Trigonal Sr4N2HCl from first principles

The starting structure is a calculated one, made by putting other elements into a structure from the Materials Project or the Crystallography Open Database and relaxing it with the learned potential PET-OMat.

How was it computed?
The geometry is from r2SCAN (500 eV cutoff) under symmetry constraints. Values from the hybrid HSE06, PBEsol and the machine-learned potential PET-MAD-S 1.6 follow a separate relaxation.

Computing times, on virtual CPUs of a shared AMD EPYC server
Method | k-points | One run
r2SCAN | 8×8×8 | 54 s on 1 CPU
PBEsol | 8×8×8 | 32 s on 1 CPU
r2SCAN+D3(BJ)-ATM | 8×8×8 | 34 s on 1 CPU
HSE06 | 4×4×4 | 55 s on 1 CPU
PBE0 | 4×4×4 | 61 s on 1 CPU
PET-MAD-S 1.6 | n/a | under 1 s on 1 CPU
One run is the wall time to compute the 8-atom cell from scratch, at fixed geometry with those k-points, plus any analysis of its bands, orbitals and charges, which differs between methods. Semilocal runs correct the energies, forces and stresses of HSE06 and PBE0 for a coarse k-mesh, and a single run's time leaves them out.

The HSE06 k-mesh is coarse, which can put its gap about 0.05 eV off.

Where are the atoms?
The crystal is trigonal (R-3m). Its primitive cell in POSCAR format:
Sr4N2HCl
1.0
3.8495 0 0
-1.9248 -3.3338 0
0 2.2225 -13.3434
H N Cl Sr
1 2 1 4
Direct
0 0 0
0.745 0.49 0.2351
0.255 0.51 0.7649
0.5 0 0.5
0.888 0.7761 0.6641
0.112 0.2239 0.3359
0.6221 0.2442 0.8664
0.3779 0.7558 0.1336

What does the calculation predict?
Property | r2SCAN | HSE06 | PBEsol | PET-MAD-S 1.6
Band gap (eV) | 2.24 | 2.93 | 1.87 | n/a
Formation energy (eV/atom) | −1.226 | −1.045 | −1.109 | −1.242
Volume per atom (Å³) | 21.41 | 21.41 | 20.75 | 21.51
Mean static permittivity | 15.8 | n/a | 17.9 | n/a
Bulk modulus (GPa) | n/a | 47 | 48 | 46
Harmonic-mean electron mass (m_e) | 0.806 | 0.783 | 0.822 | n/a
Long-wavelength refractive index | 2.15 | n/a | 2.29 | n/a
Shear modulus (GPa) | n/a | 31 | 32 | 36
Debye temperature from elasticity (K) | n/a | 329 | 331 | 353

In r2SCAN the gap is direct; the valence edge is mainly N p; the conduction edge is mainly Sr d.

What is known of its stability?
At 0 K, r2SCAN finds no imaginary vibration at the zone centre.